Crystal record: In7P4Sb3 (R3m)

In7P4Sb3 was built from Ga7P4Sb3 (R3m; itself made from GaP by substitution) by replacing Ga by In.

How was it computed?
VASP relaxed the cell in r2SCAN, with PBE PAW potentials (P, In_d, Sb), a 450 eV cutoff, Gaussian smearing of 0.02 eV. A copy was also relaxed with PBEsol (VASP) and the machine-learned potential MACE-MPA-0.

Computing times, on virtual CPUs of a shared Intel Xeon server
Method | k-points | One run
r2SCAN (VASP) | 7×7×7 | 2.6 min on 12 CPUs
PBEsol (VASP) | 7×7×7 | 3.2 min on 6 CPUs
TPSS (VASP) | 7×7×7 | 40 min on 4 CPUs
MACE-MPA-0 | n/a | under 1 s on 1 CPU
One run is the wall time to compute the 14-atom cell from scratch, at fixed geometry with those k-points, plus any analysis of its bands, orbitals and charges, which differs between methods.

The formation energy's elemental references include orthorhombic P.

Where are the atoms?
The crystal is trigonal (R3m). Its primitive cell in extended XYZ format, in Å:
14
Lattice="0.3793 -3.7648 -2.1846 0 0 -4.3692 24.8416 3.7702 2.1846" pbc="T T T"
P 18.422 1.856 0
P 15.236 0.267 -2.185
P 12.048 -1.322 -4.369
P 4.706 -0.794 -2.185
In 25.116 -0.005 -4.369
In 20.959 2.111 0
In 17.788 0.524 -2.185
In 14.602 -1.064 -4.369
In 11.038 1.112 0
In 7.249 -0.537 -2.185
In 4.078 -2.125 -4.369
Sb 22.322 -0.287 -4.369
Sb 8.223 0.828 0
Sb 1.254 -2.409 -4.369

What does the calculation predict?
Property | Method and value
Formation energy (eV/atom) | r2SCAN gives −0.255, PBEsol gives −0.092, MACE-MPA-0 gives −0.134
Volume per atom (Å³) | r2SCAN gives 29.63, PBEsol gives 29.19, MACE-MPA-0 gives 30.44
Bulk modulus (GPa) | MACE-MPA-0 gives 51

It has no band gap in r2SCAN.

What is known of its stability?
At 0 K, MACE-MPA-0 finds no imaginary vibration in a supercell of 56 atoms.